Relaxed structures: BaCuMnSe3

Films of BaCuMnSe3 with (110) faces were cut to different thicknesses. Each has the bulk's composition, and bare surfaces. Indices refer to the conventional cell of the ordered crystal (Cmcm). The in-plane lattice was held at the bulk's, and all atoms relaxed.

The (110) surface of BaCuMnSe3 (Cmcm), 3.8 Å film, spin-polarized, relaxed in r2SCAN:
12
Lattice="10.0522 0 0 0 7.1873 0 0 0 16.5386" pbc="T T F"
Se 5.414 0.876 6.926
Se 9.664 0.876 6.926
Cu 7.539 7.164 7.122
Se 2.513 6.234 7.475
Ba 2.513 2.272 7.605
Mn 0 6.037 8.269
Mn 5.026 6.037 8.269
Ba 7.539 2.615 8.934
Se 7.539 5.84 9.063
Cu 2.513 4.91 9.417
Se 0.388 4.01 9.612
Se 4.638 4.01 9.612

The (110) surface of BaCuMnSe3 (Cmcm), 3.8 Å film, spin-polarized, relaxed in PBEsol:
12
Lattice="9.8447 0 0 0 7.024 0 0 0 16.5386" pbc="T T F"
Se 5.294 0.849 6.921
Se 9.473 0.849 6.921
Cu 7.384 6.921 7.172
Se 2.461 6.113 7.401
Ba 2.461 2.266 7.61
Mn 0 5.9 8.269
Mn 4.922 5.9 8.269
Ba 7.384 2.51 8.929
Se 7.384 5.687 9.138
Cu 2.461 4.879 9.367
Se 0.372 3.927 9.617
Se 4.551 3.927 9.617

The (110) surface of BaCuMnSe3 (Cmcm), 7.6 Å film, spin-polarized, relaxed in r2SCAN:
24
Lattice="10.0522 0 0 0 7.1873 0 0 0 20.3499" pbc="T T F"
Cu 7.539 0.093 6.687
Se 5.363 0.793 6.816
Se 9.716 0.793 6.816
Ba 2.513 2.456 7.15
Se 7.539 5.294 8.009
Se 2.513 6.738 8.408
Mn 5.069 6.184 8.547
Mn 10.009 6.184 8.547
Ba 7.539 2.243 9.094
Se 0.509 3.738 9.401
Se 4.517 3.738 9.401
Cu 2.513 4.977 10.049
Cu 7.539 5.947 10.301
Se 5.535 7.186 10.949
Se 9.543 7.186 10.949
Ba 2.513 1.494 11.256
Mn 0.043 4.74 11.803
Mn 4.983 4.74 11.803
Se 7.539 4.186 11.942
Se 2.513 5.63 12.341
Ba 7.539 1.281 13.2
Se 0.337 2.943 13.534
Se 4.689 2.943 13.534
Cu 2.513 3.644 13.663

The (110) surface of BaCuMnSe3 (Cmcm), 7.6 Å film, spin-polarized, relaxed in PBEsol:
24
Lattice="9.8447 0 0 0 7.024 0 0 0 20.3499" pbc="T T F"
Cu 7.384 0.036 6.931
Se 5.246 0.862 7.008
Se 9.521 0.862 7.008
Ba 2.461 2.559 7.16
Se 7.384 5.038 8.073
Se 2.461 6.555 8.211
Mn 5.004 6.031 8.566
Mn 9.763 6.031 8.566
Ba 7.384 2.157 9.275
Se 0.479 3.68 9.421
Se 4.444 3.68 9.421
Cu 2.461 4.945 10
Cu 7.384 5.731 10.35
Se 5.401 6.996 10.929
Se 9.366 6.996 10.929
Ba 2.461 1.495 11.075
Mn 0.082 4.645 11.784
Mn 4.841 4.645 11.784
Se 7.384 4.121 12.138
Se 2.461 5.638 12.277
Ba 7.384 1.093 13.19
Se 0.324 2.79 13.342
Se 4.598 2.79 13.342
Cu 2.461 3.616 13.419

The (110) surface of BaCuMnSe3 (Cmcm), 11.4 Å film, spin-polarized, relaxed in r2SCAN:
36
Lattice="10.0522 0 0 0 7.1873 0 0 0 24.1612" pbc="T T F"
Cu 7.539 7.187 6.675
Se 5.369 0.743 6.785
Se 9.71 0.743 6.785
Ba 2.513 2.517 7.088
Se 7.539 5.207 7.988
Se 2.513 6.674 8.214
Mn 5.065 6.105 8.481
Mn 10.013 6.105 8.481
Ba 7.539 2.166 9.051
Se 0.497 3.746 9.398
Se 4.529 3.746 9.398
Cu 2.513 4.981 9.94
Cu 7.539 5.903 10.281
Se 5.526 7.154 10.817
Se 9.553 7.154 10.817
Ba 2.513 1.515 10.973
Se 7.539 4.085 11.89
Mn 0 4.887 12.081
Mn 5.026 4.887 12.081
Se 2.513 5.689 12.271
Ba 7.539 1.072 13.189
Se 0.499 2.619 13.345
Se 4.527 2.619 13.345
Cu 2.513 3.87 13.88
Cu 7.539 4.792 14.221
Se 5.524 6.027 14.764
Se 9.555 6.027 14.764
Ba 2.513 0.42 15.11
Mn 0.039 3.669 15.68
Mn 4.987 3.669 15.68
Se 7.539 3.1 15.947
Se 2.513 4.566 16.173
Ba 7.539 0.07 17.073
Se 0.343 1.843 17.376
Se 4.683 1.843 17.376
Cu 2.513 2.587 17.486

The (110) surface of BaCuMnSe3 (Cmcm), 11.4 Å film, spin-polarized, relaxed in PBEsol:
36
Lattice="9.8447 0 0 0 7.024 0 0 0 24.1612" pbc="T T F"
Cu 7.384 0.025 6.851
Se 5.222 0.807 6.964
Se 9.545 0.807 6.964
Ba 2.461 2.647 7.184
Se 7.384 5.057 8.072
Se 2.461 6.534 8.142
Mn 4.993 6.003 8.565
Mn 9.774 6.003 8.565
Ba 7.384 2.109 9.167
Se 0.446 3.711 9.492
Se 4.476 3.711 9.492
Cu 2.461 4.944 9.93
Cu 7.384 5.779 10.338
Ba 2.461 1.501 10.923
Se 5.388 7.014 10.869
Se 9.38 7.014 10.869
Se 7.384 3.958 11.917
Mn 0 4.776 12.081
Mn 4.922 4.776 12.081
Se 2.461 5.593 12.244
Ba 7.384 1.026 13.239
Se 0.465 2.537 13.292
Se 4.457 2.537 13.292
Cu 2.461 3.772 13.824
Cu 7.384 4.607 14.231
Se 5.368 5.841 14.67
Se 9.399 5.841 14.67
Ba 2.461 0.419 14.994
Mn 0.071 3.548 15.596
Mn 4.851 3.548 15.596
Se 7.384 3.018 16.019
Se 2.461 4.495 16.09
Ba 7.384 6.905 16.978
Se 0.3 1.721 17.198
Se 4.623 1.721 17.198
Cu 2.461 2.502 17.31
